CsY2CuS4 (Cmcm)

CsY2CuS4 was derived from KY2CuS4 (Cmcm) by replacing K by Cs.

The DFT code relaxed the cell in PBEsol, with the DFT code's soft PAW datasets, plane waves to 420 eV, Gaussian smearing of 0.02 eV. That geometry also served for the hybrid r2SCANh. A copy was also relaxed with the machine-learned potential PET-MAD-S 1.6 and r2SCAN+rVV10.

Computing times, on virtual CPUs of a shared Intel Xeon (Granite Rapids) server
Method | k-points | One run
PBEsol | 7×7×2 | 3.1 min on 1 CPU
r2SCAN+rVV10 | 7×7×2 | 98 s on 2 CPUs
r2SCANh | 4×4×1 | 8.2 min on 2 CPUs
PET-MAD-S 1.6 | n/a | under 1 s on 1 CPU
One run is the wall time to compute the 16-atom cell from scratch, at fixed geometry with those k-points, plus any analysis of its bands, orbitals and charges, which differs between methods.

The formation energy's elemental references include the S8 molecule.

Property | PBEsol | r2SCANh | PET-MAD-S 1.6 | r2SCAN+rVV10
Band gap (eV) | 0.94 | 1.85 | n/a | 1.21
Formation energy (eV/atom) | −1.717 | n/a | −1.945 | −1.995
Volume per atom (Å³) | 23.32 | n/a | 24.35 | 23.93
Bulk modulus (GPa) | 59 | n/a | 57 | n/a
Harmonic-mean electron mass (m_e) | 0.677 | n/a | n/a | 0.638
Shear modulus (GPa) | 34 | n/a | 34 | n/a
Highest TO phonon at Γ (cm⁻¹) | 327 | n/a | 327 | n/a

In PBEsol the gap is indirect; the valence edge is mainly S p and Cu d; the conduction edge is mainly Y d.

At 0 K, PBEsol finds no imaginary vibration at the zone centre.

data_CsY2CuS4
_symmetry_space_group_name_H-M 'Cmcm'
_symmetry_Int_Tables_number 63
_cell_length_a 3.944
_cell_length_b 13.877
_cell_length_c 13.635
_cell_angle_alpha 90
_cell_angle_beta 90
_cell_angle_gamma 90
loop_
_atom_site_label
_atom_site_fract_x
_atom_site_fract_y
_atom_site_fract_z
S1 0 0 0
S2 0 0.7431 0.107
S3 0 0.4187 0.25
Cs1 0 0.1054 0.25
Cu1 0 0.1679 0.75
Y1 0 0.3659 0.0608